Orthorhombic Pd2Au3In from first principles

The starting structure is a calculated one from the Alexandria database (agm005625306).

How was it computed?
Our DFT code relaxed the cell in r2SCAN, with our DFT code's soft PAW datasets, plane waves to 500 eV, Gaussian smearing of 0.1 eV. A copy was also relaxed with PBEsol (our DFT code), the machine-learned potential MACE-MPA-0 and the hybrid HISS (our DFT code).

Computing times, on virtual CPUs of a shared AMD EPYC server
Method | k-points | One run
r2SCAN (our DFT code) | 7×7×7 | 1.8 min on 2 CPUs
r2SCAN (VASP) | 7×7×7 | not given
PBEsol (our DFT code) | 7×7×7 | 1.7 min on 2 CPUs
MGGAC (VASP) | 7×7×7 | not given
r2SCAN+SOC (our DFT code) | 7×7×7 | 2 min on 4 CPUs
HISS (our DFT code) | 7×7×7 | 94 s on 16 CPUs
HSE06 (our DFT code) | 7×7×7 | 91 s on 16 CPUs
MACE-MPA-0 | n/a | under 1 s on 1 CPU
One run is the wall time to compute the 12-atom cell from scratch, at fixed geometry with those k-points, plus any analysis of its bands, orbitals and charges, which differs between methods.

HISS tends to make a metal's bands too wide and its moments too large, so a GGA is often nearer to measurement. HISS is a doubly range-separated hybrid on PBE, with exact exchange only at middle range. The density of states is a broadened average over interpolated bands, and can be 20% or more from the value at the Fermi level itself.

Where are the atoms?
Orthorhombic, Fddd (No. 70, origin choice 1), with a = 5.810 Å, b = 8.146 Å, c = 17.217 Å
Pd 16g (0, 0, 0.1678)
In 8a (0, 0, 0)
Au 8b (0, 0, 1/2), 16g (0, 0, 0.3343)

What does the calculation predict?
Property | Method and value
Formation energy (eV/atom) | r2SCAN gives −0.279, PBEsol gives −0.258, MACE-MPA-0 gives −0.245
Bulk modulus (GPa) | PBEsol gives 168, MACE-MPA-0 gives 126
Density of states within 0.4 eV of E_F (states/eV per atom) | r2SCAN gives 0.31, PBEsol gives 0.33, HISS gives 0.23
Shear modulus (GPa) | PBEsol gives 36, MACE-MPA-0 gives 29

What is known of its stability?
At 0 K, PBEsol finds no imaginary vibration at the zone centre.